Crystal record: RbAgTiF6 (P312)

This crystal was built from KAgZrF6 (P312) by replacing Zr by Ti, then replacing K by Rb.

Our DFT code relaxed the cell in r2SCAN, with our DFT code's soft PAW datasets, plane waves to 500 eV, Gaussian smearing of 0.02 eV. A copy was also relaxed with the hybrid HSE06 (our DFT code) and PBEsol (our DFT code).

Computing times, on virtual CPUs of a shared AMD EPYC server
Method | k-points | One run
r2SCAN (our DFT code) | 5×5×5 | 36 s on 1 CPU
PBEsol (our DFT code) | 5×5×5 | 20 s on 1 CPU
r2SCAN+D3(BJ)-ATM (our DFT code) | 5×5×5 | 68 s on 1 CPU
DD-RSH-CAM (our DFT code) | 3×3×3 | 64 s on 1 CPU
HSE06 (our DFT code) | 3×3×3 | 52 s on 1 CPU
One run is the wall time to compute the 9-atom cell from scratch, at fixed geometry with those k-points, plus any analysis of its bands, orbitals and charges, which differs between methods. One run of DD-RSH-CAM (our DFT code) leaves out the run for its permittivity. Semilocal runs correct the energies, forces and stresses of HSE06 (our DFT code) for a coarse k-mesh, and a single run's time leaves them out.

The HSE06 k-mesh is coarse, which can put its gap about 0.05 eV off.

Trigonal, P312 (No. 149), with a = 5.962 Å, c = 5.478 Å
F 6l (0.6559, 0.0693, 0.305)
Rb 1a (0, 0, 0)
Ti 1f (2/3, 1/3, 1/2)
Ag 1d (1/3, 2/3, 1/2)

Rb has 6 F at 2.83 Å; Ti has 6 F at 1.88 Å; Ag has 6 F at 2.45 Å.

Band gap (eV): r2SCAN gives 2.99, HSE06 gives 4.94, PBEsol gives 2.62
Formation energy (eV/atom): r2SCAN gives −3.041, HSE06 gives −2.977, PBEsol gives −2.785
Volume per atom (Å³): r2SCAN gives 18.74, HSE06 gives 19.50, PBEsol gives 18.76
Bulk modulus (GPa): HSE06 gives 20, PBEsol gives 22
Mean electronic permittivity: r2SCAN gives 2.18, PBEsol gives 2.30
Shear modulus (GPa): HSE06 gives 8, PBEsol gives 7

In r2SCAN the gap is nearly direct; the valence edge is mainly Ag d; the conduction edge is mainly Ti d. The hybrid DD-RSH-CAM in our DFT code disagrees on the band gap, giving 9.12 eV. Local-orbital LDA in the program CP2K disagrees on the volume per atom, giving 17.13 Å³.

At 0 K, r2SCAN finds a vibration that is very soft or unstable, though HSE06 finds no imaginary vibration at the zone centre.